Relaxed structures: HfZr3Sb2As2

One point defect at a time was put into HfZr3Sb2As2: Hf-on-Sb antisite (next to 3 Hf and 3 Zr); Sb interstitial; O interstitial. The perfect cell has 32 atoms. Its lattice was held, and the atoms relaxed.

HfZr3Sb2As2 (P3m1), relaxed in r2SCAN+rVV10:
{"group": "P3m1", "cell": {"a": 3.914, "c": 13.27}, "sites": [["As", "1c", "2/3", "1/3", 0.3917], ["As", "1c", "2/3", "1/3", 0.8955], ["Hf", "1a", 0, 0, 0.0004], ["Sb", "1a", 0, 0, 0.6431], ["Sb", "1b", "1/3", "2/3", 0.1402], ["Zr", "1a", 0, 0, 0.2837], ["Zr", "1b", "1/3", "2/3", 0.4996], ["Zr", "1b", "1/3", "2/3", 0.786]]}

A neutral Hf-on-Sb antisite (next to 3 Hf and 3 Zr) in HfZr3Sb2As2 (P3m1), 32-atom cell, relaxed in r2SCAN:
{"group": "P3m1", "cell": {"a": 7.857, "c": 13.301}, "sites": [["As", "1c", "2/3", "1/3", 0.3939], ["As", "1c", "2/3", "1/3", 0.8926], ["As", "3d", 0.1664, 0.3329, 0.8942], ["As", "3d", 0.1665, 0.333, 0.3931], ["Hf", "1a", 0, 0, 0.1407], ["Hf", "1b", "1/3", "2/3", 0.9976], ["Hf", "3d", 0.3392, 0.1696, 0.9977], ["Sb", "1b", "1/3", "2/3", 0.6431], ["Sb", "3d", 0.001, 0.5005, 0.14], ["Sb", "3d", 0.3336, 0.1668, 0.6432], ["Zr", "1a", 0, 0, 0.5011], ["Zr", "1a", 0, 0, 0.7847], ["Zr", "1b", "1/3", "2/3", 0.2861], ["Zr", "3d", 0.0034, 0.5017, 0.501], ["Zr", "3d", 0.0039, 0.502, 0.785], ["Zr", "3d", 0.3379, 0.169, 0.2862]]}

A neutral Hf-on-Sb antisite (next to 3 Hf and 3 Zr) in HfZr3Sb2As2 (P3m1), 32-atom cell, relaxed in PBEsol:
{"group": "P3m1", "cell": {"a": 7.755, "c": 13.233}, "sites": [["As", "1c", "2/3", "1/3", 0.395], ["As", "1c", "2/3", "1/3", 0.8924], ["As", "3d", 0.1664, 0.3327, 0.3929], ["As", "3d", 0.1664, 0.3328, 0.8935], ["Hf", "1a", 0, 0, 0.1418], ["Hf", "1b", "1/3", "2/3", 0.9972], ["Hf", "3d", 0.3382, 0.1691, 0.9976], ["Sb", "1b", "1/3", "2/3", 0.6431], ["Sb", "3d", 0.001, 0.5005, 0.1404], ["Sb", "3d", 0.3336, 0.1668, 0.643], ["Zr", "1a", 0, 0, 0.5006], ["Zr", "1a", 0, 0, 0.7847], ["Zr", "1b", "1/3", "2/3", 0.2865], ["Zr", "3d", 0.0032, 0.5016, 0.7852], ["Zr", "3d", 0.0037, 0.5018, 0.5006], ["Zr", "3d", 0.3394, 0.1697, 0.2868]]}

A neutral Hf-on-Sb antisite (next to 3 Hf and 3 Zr) in HfZr3Sb2As2 (P3m1), 32-atom cell, relaxed in r2SCAN+rVV10:
{"group": "P3m1", "cell": {"a": 7.828, "c": 13.27}, "sites": [["As", "1c", "2/3", "1/3", 0.3937], ["As", "1c", "2/3", "1/3", 0.8924], ["As", "3d", 0.1664, 0.3328, 0.8943], ["As", "3d", 0.1665, 0.3331, 0.3932], ["Hf", "1a", 0, 0, 0.1406], ["Hf", "1b", "1/3", "2/3", 0.9977], ["Hf", "3d", 0.3394, 0.1697, 0.9977], ["Sb", "1b", "1/3", "2/3", 0.6429], ["Sb", "3d", 0.001, 0.5005, 0.14], ["Sb", "3d", 0.3336, 0.1668, 0.6433], ["Zr", "1a", 0, 0, 0.5013], ["Zr", "1a", 0, 0, 0.7847], ["Zr", "1b", "1/3", "2/3", 0.286], ["Zr", "3d", 0.0031, 0.5015, 0.5011], ["Zr", "3d", 0.0041, 0.502, 0.785], ["Zr", "3d", 0.3376, 0.1688, 0.286]]}

A neutral Sb interstitial in HfZr3Sb2As2 (P3m1), 32-atom cell, relaxed in r2SCAN:
{"group": "P3m1", "cell": {"a": 7.857, "c": 13.301}, "sites": [["As", "1a", 0, 0, 0.3944], ["As", "1a", 0, 0, 0.6527], ["As", "3d", 0.5075, 0.015, 0.3974], ["As", "3d", 0.5089, 0.0178, 0.9028], ["Hf", "1c", "2/3", "1/3", 0.0162], ["Hf", "3d", 0.1838, 0.3676, 0.0116], ["Sb", "1a", 0, 0, 0.9178], ["Sb", "1b", "1/3", "2/3", 0.1586], ["Sb", "1c", "2/3", "1/3", 0.6461], ["Sb", "3d", 0.1992, 0.3983, 0.6493], ["Sb", "3d", 0.3265, 0.1632, 0.147], ["Zr", "1b", "1/3", "2/3", 0.4803], ["Zr", "1b", "1/3", "2/3", 0.8192], ["Zr", "1c", "2/3", "1/3", 0.2843], ["Zr", "3d", 0.1656, 0.3313, 0.2921], ["Zr", "3d", 0.3209, 0.1605, 0.5098], ["Zr", "3d", 0.3339, 0.167, 0.7852]]}

A neutral Sb interstitial in HfZr3Sb2As2 (P3m1), 32-atom cell, relaxed in PBEsol:
{"group": "P3m1", "cell": {"a": 7.755, "c": 13.233}, "sites": [["As", "1a", 0, 0, 0.395], ["As", "1a", 0, 0, 0.6527], ["As", "3d", 0.5078, 0.0156, 0.3975], ["As", "3d", 0.5091, 0.0182, 0.9021], ["Hf", "1c", "2/3", "1/3", 0.0165], ["Hf", "3d", 0.1841, 0.3682, 0.0115], ["Sb", "1a", 0, 0, 0.9179], ["Sb", "1b", "1/3", "2/3", 0.1594], ["Sb", "1c", "2/3", "1/3", 0.6458], ["Sb", "3d", 0.1995, 0.3991, 0.6491], ["Sb", "3d", 0.325, 0.1625, 0.1471], ["Zr", "1b", "1/3", "2/3", 0.4802], ["Zr", "1b", "1/3", "2/3", 0.8187], ["Zr", "1c", "2/3", "1/3", 0.284], ["Zr", "3d", 0.1657, 0.3314, 0.2927], ["Zr", "3d", 0.3209, 0.1605, 0.5098], ["Zr", "3d", 0.3333, 0.1667, 0.7854]]}

A neutral Sb interstitial in HfZr3Sb2As2 (P3m1), 32-atom cell, relaxed in r2SCAN+rVV10:
{"group": "P3m1", "cell": {"a": 7.828, "c": 13.27}, "sites": [["As", "1a", 0, 0, 0.3945], ["As", "1a", 0, 0, 0.6527], ["As", "3d", 0.5076, 0.0153, 0.3975], ["As", "3d", 0.509, 0.0181, 0.9027], ["Hf", "1c", "2/3", "1/3", 0.0164], ["Hf", "3d", 0.1838, 0.3676, 0.0116], ["Sb", "1a", 0, 0, 0.9179], ["Sb", "1b", "1/3", "2/3", 0.1586], ["Sb", "1c", "2/3", "1/3", 0.6461], ["Sb", "3d", 0.1993, 0.3985, 0.6493], ["Sb", "3d", 0.326, 0.163, 0.1469], ["Zr", "1b", "1/3", "2/3", 0.4803], ["Zr", "1b", "1/3", "2/3", 0.8191], ["Zr", "1c", "2/3", "1/3", 0.284], ["Zr", "3d", 0.1657, 0.3314, 0.2921], ["Zr", "3d", 0.321, 0.1605, 0.51], ["Zr", "3d", 0.3337, 0.1668, 0.7852]]}

A neutral O interstitial in HfZr3Sb2As2 (P3m1), 32-atom cell, relaxed in r2SCAN:
{"group": "P3m1", "cell": {"a": 7.857, "c": 13.301}, "sites": [["As", "1a", 0, 0, 0.383], ["As", "1a", 0, 0, 0.838], ["As", "3d", 0.0029, 0.5014, 0.3913], ["As", "3d", 0.0094, 0.5047, 0.8988], ["Hf", "1c", "2/3", "1/3", 0.9961], ["Hf", "3d", 0.1484, 0.2967, 0.997], ["O", "1a", 0, 0, 0.028], ["Sb", "1b", "1/3", "2/3", 0.1283], ["Sb", "1c", "2/3", "1/3", 0.6293], ["Sb", "3d", 0.1669, 0.3337, 0.6406], ["Sb", "3d", 0.351, 0.1755, 0.1456], ["Zr", "1b", "1/3", "2/3", 0.4978], ["Zr", "1b", "1/3", "2/3", 0.7807], ["Zr", "1c", "2/3", "1/3", 0.2886], ["Zr", "3d", 0.1693, 0.3385, 0.2789], ["Zr", "3d", 0.3246, 0.1623, 0.4964], ["Zr", "3d", 0.3656, 0.1828, 0.7801]]}

A neutral O interstitial in HfZr3Sb2As2 (P3m1), 32-atom cell, relaxed in PBEsol:
{"group": "P3m1", "cell": {"a": 7.755, "c": 13.233}, "sites": [["As", "1a", 0, 0, 0.3822], ["As", "1a", 0, 0, 0.8382], ["As", "3d", 0.0031, 0.5015, 0.3917], ["As", "3d", 0.0097, 0.5048, 0.8984], ["Hf", "1c", "2/3", "1/3", 0.996], ["Hf", "3d", 0.1494, 0.2988, 0.9961], ["O", "1a", 0, 0, 0.0278], ["Sb", "1b", "1/3", "2/3", 0.1278], ["Sb", "1c", "2/3", "1/3", 0.6284], ["Sb", "3d", 0.1661, 0.3322, 0.6413], ["Sb", "3d", 0.351, 0.1755, 0.1456], ["Zr", "1b", "1/3", "2/3", 0.4983], ["Zr", "1b", "1/3", "2/3", 0.7808], ["Zr", "1c", "2/3", "1/3", 0.2894], ["Zr", "3d", 0.1696, 0.3391, 0.2793], ["Zr", "3d", 0.3236, 0.1618, 0.4961], ["Zr", "3d", 0.3676, 0.1838, 0.7806]]}

A neutral O interstitial in HfZr3Sb2As2 (P3m1), 32-atom cell, relaxed in r2SCAN+rVV10:
{"group": "P3m1", "cell": {"a": 7.828, "c": 13.27}, "sites": [["As", "1a", 0, 0, 0.3828], ["As", "1a", 0, 0, 0.8387], ["As", "3d", 0.003, 0.5015, 0.3913], ["As", "3d", 0.0095, 0.5048, 0.8988], ["Hf", "1c", "2/3", "1/3", 0.9961], ["Hf", "3d", 0.1487, 0.2974, 0.997], ["O", "1a", 0, 0, 0.0283], ["Sb", "1b", "1/3", "2/3", 0.1281], ["Sb", "1c", "2/3", "1/3", 0.6292], ["Sb", "3d", 0.1667, 0.3334, 0.6407], ["Sb", "3d", 0.3511, 0.1756, 0.1454], ["Zr", "1b", "1/3", "2/3", 0.4981], ["Zr", "1b", "1/3", "2/3", 0.7806], ["Zr", "1c", "2/3", "1/3", 0.2886], ["Zr", "3d", 0.1693, 0.3386, 0.2787], ["Zr", "3d", 0.3245, 0.1623, 0.4964], ["Zr", "3d", 0.3655, 0.1828, 0.7801]]}
